Relaxed structures: TiFeIrGa

Films of TiFeIrGa with (110) faces were cut to different thicknesses. Each has the bulk's composition, and bare surfaces. The in-plane lattice was held at the bulk's, and all atoms relaxed.

The (110) surface of TiFeIrGa (F-43m), 4.2 Å film, spin-polarized, relaxed in r2SCAN (doubtful):
8
Lattice="5.9558 0 0 0 4.2114 0 0 0 15.0959" pbc="T T F"
Ga 0.001 2.106 6.257
Fe 4.611 0 6.539
Ti 2.929 2.106 6.451
Ir 1.392 0 6.647
Ir 4.37 2.106 8.449
Ti 5.907 0 8.645
Fe 1.633 2.106 8.557
Ga 2.979 0 8.839

The (110) surface of TiFeIrGa (F-43m), 4.2 Å film, spin-polarized, relaxed in PBEsol:
8
Lattice="5.9282 0 0 0 4.1919 0 0 0 15.0959" pbc="T T F"
Ga 5.901 2.096 6.236
Ti 2.897 2.096 6.429
Ir 1.375 0 6.661
Fe 4.647 0 6.717
Fe 1.683 2.096 8.379
Ir 4.339 2.096 8.435
Ti 5.861 0 8.667
Ga 2.937 0 8.86

The (110) surface of TiFeIrGa (F-43m), 6.3 Å film, spin-polarized, relaxed in r2SCAN (doubtful):
12
Lattice="5.9558 0 0 0 4.2114 0 0 0 17.1919" pbc="T T F"
Ga 5.954 2.106 6.261
Ir 1.421 0 6.546
Fe 4.565 0 6.476
Ti 2.939 2.106 6.486
Ti 0.011 0 8.596
Ga 2.969 0 8.596
Fe 1.509 2.106 8.596
Ir 4.467 2.106 8.596
Ir 1.421 0 10.646
Fe 4.565 0 10.716
Ti 2.939 2.106 10.706
Ga 5.954 2.106 10.93

The (110) surface of TiFeIrGa (F-43m), 6.3 Å film, spin-polarized, relaxed in PBEsol:
12
Lattice="5.9282 0 0 0 4.1919 0 0 0 17.1919" pbc="T T F"
Ga 5.906 2.096 6.267
Ti 2.94 2.096 6.519
Ir 1.408 0 6.575
Fe 4.544 0 6.577
Ti 0.011 0 8.596
Ga 2.954 0 8.596
Fe 1.518 2.096 8.596
Ir 4.454 2.096 8.596
Ir 1.408 0 10.617
Fe 4.544 0 10.615
Ti 2.94 2.096 10.672
Ga 5.906 2.096 10.925

The (110) surface of TiFeIrGa (F-43m), 8.4 Å film, spin-polarized, relaxed in r2SCAN (doubtful):
16
Lattice="5.9558 0 0 0 4.2114 0 0 0 19.2878" pbc="T T F"
Ga 5.948 2.106 6.238
Ir 1.404 0 6.54
Fe 4.57 0 6.489
Ti 2.913 2.106 6.456
Fe 1.509 2.106 8.545
Ir 4.487 2.106 8.524
Ti 0.023 0 8.619
Ga 2.969 0 8.582
Fe 4.487 0 10.743
Ti 3.001 2.106 10.669
Ga 5.947 2.106 10.706
Ir 1.509 0 10.763
Ir 4.382 2.106 12.748
Ti 5.891 0 12.831
Fe 1.592 2.106 12.799
Ga 2.97 0 13.049

The (110) surface of TiFeIrGa (F-43m), 8.4 Å film, spin-polarized, relaxed in PBEsol:
16
Lattice="5.9282 0 0 0 4.1919 0 0 0 19.2878" pbc="T T F"
Ga 5.892 2.096 6.228
Ti 2.911 2.096 6.498
Ir 1.369 0 6.597
Fe 4.573 0 6.626
Fe 1.515 2.096 8.541
Ir 4.469 2.096 8.546
Ga 2.963 0 8.59
Ti 0.022 0 8.657
Ti 2.986 2.096 10.63
Ir 1.505 0 10.742
Fe 4.479 0 10.746
Ga 5.927 2.096 10.697
Fe 1.609 2.096 12.662
Ir 4.333 2.096 12.69
Ti 5.875 0 12.79
Ga 2.928 0 13.06

The (110) surface of TiFeIrGa (F-43m), 10.5 Å film, spin-polarized, relaxed in r2SCAN (doubtful):
20
Lattice="5.9558 0 0 0 4.2114 0 0 0 21.3837" pbc="T T F"
Ga 5.94 2.106 6.229
Ir 1.397 0 6.516
Fe 4.572 0 6.466
Ti 2.912 2.106 6.452
Fe 1.508 2.106 8.548
Ir 4.479 2.106 8.519
Ti 0.02 0 8.589
Ga 2.973 0 8.557
Ir 1.515 0 10.692
Fe 4.466 0 10.692
Ti 3.004 2.106 10.692
Ga 5.95 2.106 10.692
Ti 0.02 0 12.795
Ga 2.973 0 12.827
Fe 1.508 2.106 12.836
Ir 4.479 2.106 12.864
Ir 1.397 0 14.867
Fe 4.572 0 14.918
Ti 2.912 2.106 14.932
Ga 5.94 2.106 15.154

The (110) surface of TiFeIrGa (F-43m), 10.5 Å film, spin-polarized, relaxed in PBEsol:
20
Lattice="5.9282 0 0 0 4.1919 0 0 0 21.3837" pbc="T T F"
Ga 5.887 2.096 6.251
Ti 2.912 2.096 6.509
Ir 1.369 0 6.585
Fe 4.56 0 6.606
Ti 0.008 0 8.625
Ga 2.965 0 8.573
Fe 1.512 2.096 8.573
Ir 4.455 2.096 8.569
Ir 1.518 0 10.692
Fe 4.455 0 10.692
Ga 0.01 2.096 10.692
Ti 2.999 2.096 10.692
Ti 0.008 0 12.759
Ga 2.965 0 12.811
Fe 1.512 2.096 12.811
Ir 4.455 2.096 12.815
Ir 1.369 0 14.799
Fe 4.56 0 14.778
Ti 2.912 2.096 14.874
Ga 5.887 2.096 15.132
